Relaxed structures: Fe6Co2N

Films of Fe6Co2N with (101) faces were cut to different thicknesses. Each has the bulk's composition, and bare surfaces. Indices refer to the conventional cell of the ordered crystal (I4/mmm). The in-plane lattice was held at the bulk's, and all atoms relaxed.

Fe6Co2N (I4/mmm), spin-polarized, relaxed in PBEsol:
{"group": "I4/mmm", "cell": {"a": 5.508, "c": 6.196}, "sites": [["Co", "4d", 0, 0.5, 0.25], ["Fe", "4e", 0, 0, 0.2915], ["Fe", "8h", 0.2445, 0.2445, 0], ["N", "2a", 0, 0, 0]]}

The (101) surface of Fe6Co2N (I4/mmm), 4.1 Å film, spin-polarized, relaxed in r2SCAN:
9
Lattice="5.0762 0.0682 0 -1.9045 4.7059 0 0 0 15.3998" pbc="T T F"
Fe 0.902 2.841 6.284
Co 4.564 0.409 6.682
Fe 2.047 0.363 6.835
Fe 3.631 2.747 6.835
N 1.995 2.115 7.7
Fe 0.36 1.483 8.564
Fe 1.944 3.868 8.564
Co -0.573 3.821 8.718
Fe 3.088 1.389 9.116

The (101) surface of Fe6Co2N (I4/mmm), 4.1 Å film, spin-polarized, relaxed in PBEsol:
9
Lattice="4.9765 0 0 -1.9288 4.5875 0 0 0 15.3998" pbc="T T F"
Fe 0.858 2.736 6.407
Co 4.486 0.326 6.668
Fe 1.998 0.316 6.871
Fe 3.531 2.623 6.871
N 1.929 2.025 7.7
Fe 0.327 1.427 8.529
Fe 1.859 3.734 8.529
Co -0.629 3.724 8.732
Fe 2.999 1.313 8.993

The (101) surface of Fe6Co2N (I4/mmm), 8.2 Å film, spin-polarized, relaxed in r2SCAN:
18
Lattice="5.0762 0.0682 0 -1.9045 4.7059 0 0 0 19.5164" pbc="T T F"
Fe 0.993 2.781 6.272
Co 4.701 0.318 6.748
Fe 2.151 0.262 6.772
Fe 3.764 2.689 6.772
N 2.132 2.024 7.533
Fe 0.548 1.417 8.666
Co -0.442 3.734 8.745
Fe 2.078 3.719 8.666
Fe 3.174 1.332 8.927
Fe 4.716 0.308 10.589
Co 1.352 2.543 10.772
Fe 2.265 0.154 10.85
Fe 3.908 2.626 10.85
N -1.223 4.253 11.983
Fe 0.662 1.309 12.744
Fe 2.221 3.656 12.744
Co 3.189 1.322 12.768
Fe -0.084 3.496 13.245

The (101) surface of Fe6Co2N (I4/mmm), 8.2 Å film, spin-polarized, relaxed in PBEsol:
18
Lattice="4.9765 0 0 -1.9288 4.5875 0 0 0 19.5164" pbc="T T F"
Fe 0.889 2.716 6.368
Co 4.527 0.298 6.721
Fe 2.04 0.264 6.831
Fe 3.595 2.605 6.831
N 1.989 1.985 7.594
Fe 0.453 1.389 8.637
Fe 1.942 3.631 8.637
Co -0.516 3.649 8.805
Fe 3.039 1.287 8.936
Fe 4.676 0.2 10.58
Co 1.325 2.426 10.712
Fe 2.286 0.097 10.88
Fe 3.844 2.443 10.88
N -1.18 4.09 11.922
Fe 0.699 1.223 12.686
Fe 2.191 3.469 12.686
Co 3.188 1.188 12.795
Fe -0.079 3.359 13.148

The (101) surface of Fe6Co2N (I4/mmm), 12.3 Å film, spin-polarized, relaxed in r2SCAN:
27
Lattice="5.0762 0.0682 0 -1.9045 4.7059 0 0 0 23.633" pbc="T T F"
Fe 1.091 2.716 6.232
Fe 2.246 0.197 6.733
Co 4.797 0.254 6.719
Fe 3.86 2.627 6.733
N 2.229 1.96 7.498
Fe 0.65 1.357 8.64
Fe 2.173 3.649 8.64
Co -0.347 3.671 8.71
Fe 3.277 1.264 8.888
Fe 4.797 0.254 10.562
Fe 2.389 0.089 10.813
Co 1.475 2.461 10.766
Fe 4.015 2.537 10.813
N -1.086 4.162 11.817
Fe 0.794 1.15 12.82
Fe 2.42 3.597 12.82
Co 3.334 1.226 12.867
Fe 0.012 3.433 13.071
Fe 1.532 2.423 14.745
Co -1.825 4.653 14.923
Fe 2.636 0.038 14.993
Fe 4.159 2.329 14.993
N 2.58 1.727 16.135
Fe 0.949 1.059 16.9
Co 0.012 3.433 16.914
Fe 2.563 3.489 16.9
Fe 3.718 0.97 17.401

The (101) surface of Fe6Co2N (I4/mmm), 12.3 Å film, spin-polarized, relaxed in PBEsol:
27
Lattice="4.9765 0 0 -1.9288 4.5875 0 0 0 23.633" pbc="T T F"
Fe 0.877 2.723 6.38
Co 4.52 0.303 6.736
Fe 2.027 0.28 6.815
Fe 3.575 2.61 6.815
N 1.981 1.99 7.603
Fe 0.456 1.392 8.657
Fe 1.941 3.627 8.657
Co -0.516 3.649 8.777
Fe 3.049 1.281 8.914
Fe 4.679 0.198 10.587
Fe 2.32 0.083 10.836
Co 1.371 2.395 10.756
Fe 3.871 2.417 10.836
N -1.119 4.05 11.817
Fe 0.797 1.095 12.797
Fe 2.347 3.429 12.797
Co 3.296 1.116 12.877
Fe -0.012 3.314 13.046
Fe 1.618 2.231 14.719
Co -1.722 4.45 14.856
Fe -0.766 2.119 14.976
Fe 0.797 4.472 14.976
N 2.686 1.521 16.03
Fe 1.092 0.901 16.818
Fe 2.64 3.232 16.818
Co 0.147 3.208 16.897
Fe 3.79 0.788 17.253

The (101) surface of Fe6Co2N (I4/mmm), 16.5 Å film, spin-polarized, relaxed in r2SCAN:
36
Lattice="5.0762 0.0682 0 -1.9045 4.7059 0 0 0 27.7496" pbc="T T F"
Fe 1.182 2.655 6.199
Fe 2.338 0.138 6.698
Co 4.889 0.193 6.684
Fe 3.951 2.566 6.698
N 2.321 1.899 7.463
Fe 0.741 1.296 8.607
Fe 2.264 3.588 8.607
Co -0.256 3.611 8.674
Fe 3.367 1.204 8.852
Fe 4.886 0.195 10.533
Co 1.567 2.4 10.734
Fe -0.97 2.408 10.775
Fe 0.576 4.735 10.775
N -0.992 4.1 11.783
Fe 0.886 1.083 12.794
Co 3.426 1.164 12.831
Fe 2.517 3.537 12.794
Fe 0.108 3.369 13.035
Fe 1.62 2.365 14.715
Co -1.699 4.569 14.919
Fe -0.789 2.196 14.956
Fe 0.842 4.65 14.956
N 2.72 1.634 15.967
Fe 1.152 0.999 16.975
Co 0.161 3.334 17.016
Fe 2.698 3.325 16.975
Fe 3.823 0.901 17.217
Fe -1.639 4.53 18.897
Fe -0.536 2.145 19.143
Co 1.984 2.122 19.076
Fe 0.987 4.437 19.143
N -0.593 3.834 20.286
Fe 1.295 0.89 21.052
Co 3.819 0.903 21.066
Fe 2.853 3.236 21.052
Fe 0.546 3.078 21.551

The (101) surface of Fe6Co2N (I4/mmm), 16.5 Å film, spin-polarized, relaxed in PBEsol:
36
Lattice="4.9765 0 0 -1.9288 4.5875 0 0 0 27.7496" pbc="T T F"
Fe 0.877 2.724 6.379
Co 4.519 0.304 6.74
Fe 2.027 0.281 6.812
Fe 3.574 2.61 6.812
N 1.98 1.991 7.604
Fe 0.458 1.391 8.662
Fe 1.943 3.626 8.662
Co -0.518 3.65 8.771
Fe 3.049 1.28 8.912
Fe 4.673 0.201 10.593
Fe 2.312 0.084 10.832
Co 1.368 2.397 10.76
Fe 3.866 2.423 10.832
N -1.122 4.052 11.819
Fe 0.801 1.088 12.812
Fe 2.355 3.428 12.812
Co 3.297 1.116 12.856
Fe -0.002 3.308 13.027
Fe 1.622 2.229 14.723
Fe -0.735 2.109 14.938
Co -1.677 4.42 14.893
Fe 0.819 4.448 14.938
N 2.742 1.485 15.93
Fe 1.236 0.864 16.917
Fe 2.73 3.113 16.917
Co 0.251 3.139 16.989
Fe 3.851 0.747 17.157
Fe -1.43 4.256 18.838
Co 2.137 1.886 18.979
Fe -0.323 1.911 19.088
Fe 1.161 4.145 19.088
N -0.361 3.546 20.146
Fe 1.522 0.667 20.938
Fe 3.022 2.926 20.938
Co 4.005 0.645 21.009
Fe 0.743 2.813 21.371
